Relaxed structures: Sr2ZrAlO6

In Sr2ZrAlO6, every Zr atom was replaced by Ti or Hf. Each began in the structure of Sr2ZrAlO6, and the atoms and the lattice relaxed within its symmetry.

Sr2ZrAlO6 (Fm-3m), relaxed in rMS-RPBEl (VASP):
{"group": "Fm-3m", "cell": {"a": 8.012}, "sites": [["Al", "4a", 0, 0, 0], ["O", "24e", 0, 0, 0.2395], ["Sr", "8c", 0.25, 0.25, 0.25], ["Zr", "4b", 0, 0, 0.5]]}

Sr2ZrAlO6 (Fm-3m), relaxed in HSE12+SOC (our DFT code):
{"group": "Fm-3m", "cell": {"a": 7.902}, "sites": [["Al", "4a", 0, 0, 0], ["O", "24e", 0, 0, 0.2392], ["Sr", "8c", 0.25, 0.25, 0.25], ["Zr", "4b", 0, 0, 0.5]]}

Sr2TiAlO6 (Fm-3m), relaxed in LDA (Quantum ESPRESSO):
{"group": "Fm-3m", "cell": {"a": 7.606}, "sites": [["Al", "4a", 0, 0, 0], ["O", "24e", 0, 0, 0.2466], ["Sr", "8c", 0.25, 0.25, 0.25], ["Ti", "4b", 0, 0, 0.5]]}

Sr2TiAlO6 (Fm-3m), relaxed in rMS-RPBEl (VASP):
{"group": "Fm-3m", "cell": {"a": 7.791}, "sites": [["Al", "4a", 0, 0, 0], ["O", "24e", 0, 0, 0.2468], ["Sr", "8c", 0.25, 0.25, 0.25], ["Ti", "4b", 0, 0, 0.5]]}

Sr2TiAlO6 (Fm-3m), relaxed in HSE12+SOC (our DFT code):
{"group": "Fm-3m", "cell": {"a": 7.67}, "sites": [["Al", "4a", 0, 0, 0], ["O", "24e", 0, 0, 0.2473], ["Sr", "8c", 0.25, 0.25, 0.25], ["Ti", "4b", 0, 0, 0.5]]}

Sr2HfAlO6 (Fm-3m), relaxed in LDA (Quantum ESPRESSO):
{"group": "Fm-3m", "cell": {"a": 7.805}, "sites": [["Al", "4a", 0, 0, 0], ["Hf", "4b", 0, 0, 0.5], ["O", "24e", 0, 0, 0.2398], ["Sr", "8c", 0.25, 0.25, 0.25]]}

Sr2HfAlO6 (Fm-3m), relaxed in rMS-RPBEl (VASP):
{"group": "Fm-3m", "cell": {"a": 7.972}, "sites": [["Al", "4a", 0, 0, 0], ["Hf", "4b", 0, 0, 0.5], ["O", "24e", 0, 0, 0.2409], ["Sr", "8c", 0.25, 0.25, 0.25]]}

Sr2HfAlO6 (Fm-3m), relaxed in HSE12+SOC (our DFT code):
{"group": "Fm-3m", "cell": {"a": 7.886}, "sites": [["Al", "4a", 0, 0, 0], ["Hf", "4b", 0, 0, 0.5], ["O", "24e", 0, 0, 0.2398], ["Sr", "8c", 0.25, 0.25, 0.25]]}

Sr2TiAlO6 (Fm-3m), held on the lattice of Sr2ZrAlO6, relaxed in r2SCAN (our DFT code):
{"group": "Fm-3m", "cell": {"a": 7.931}, "sites": [["Al", "4a", 0, 0, 0], ["O", "24e", 0, 0, 0.2477], ["Sr", "8c", 0.25, 0.25, 0.25], ["Ti", "4b", 0, 0, 0.5]]}

Sr2TiAlO6 (Fm-3m), held on the lattice of Sr2ZrAlO6, relaxed in PBEsol (our DFT code):
{"group": "Fm-3m", "cell": {"a": 7.905}, "sites": [["Al", "4a", 0, 0, 0], ["O", "24e", 0, 0, 0.248], ["Sr", "8c", 0.25, 0.25, 0.25], ["Ti", "4b", 0, 0, 0.5]]}

Sr2TiAlO6 (Fm-3m), held on the lattice of Sr2ZrAlO6, relaxed in LDA (Quantum ESPRESSO):
{"group": "Fm-3m", "cell": {"a": 7.834}, "sites": [["Al", "4a", 0, 0, 0], ["O", "24e", 0, 0, 0.2478], ["Sr", "8c", 0.25, 0.25, 0.25], ["Ti", "4b", 0, 0, 0.5]]}

Sr2TiAlO6 (Fm-3m), held on the lattice of Sr2ZrAlO6, relaxed in rMS-RPBEl (VASP):
{"group": "Fm-3m", "cell": {"a": 8.012}, "sites": [["Al", "4a", 0, 0, 0], ["O", "24e", 0, 0, 0.2479], ["Sr", "8c", 0.25, 0.25, 0.25], ["Ti", "4b", 0, 0, 0.5]]}

Sr2TiAlO6 (Fm-3m), held on the lattice of Sr2ZrAlO6, relaxed in SCAN (VASP):
{"group": "Fm-3m", "cell": {"a": 7.919}, "sites": [["Al", "4a", 0, 0, 0], ["O", "24e", 0, 0, 0.2474], ["Sr", "8c", 0.25, 0.25, 0.25], ["Ti", "4b", 0, 0, 0.5]]}

Sr2TiAlO6 (Fm-3m), held on the lattice of Sr2ZrAlO6, relaxed in HSE06 (our DFT code):
{"group": "Fm-3m", "cell": {"a": 7.918}, "sites": [["Al", "4a", 0, 0, 0], ["O", "24e", 0, 0, 0.2485], ["Sr", "8c", 0.25, 0.25, 0.25], ["Ti", "4b", 0, 0, 0.5]]}

Sr2TiAlO6 (Fm-3m), held on the lattice of Sr2ZrAlO6, relaxed in HSE12+SOC (our DFT code):
{"group": "Fm-3m", "cell": {"a": 7.902}, "sites": [["Al", "4a", 0, 0, 0], ["O", "24e", 0, 0, 0.2486], ["Sr", "8c", 0.25, 0.25, 0.25], ["Ti", "4b", 0, 0, 0.5]]}
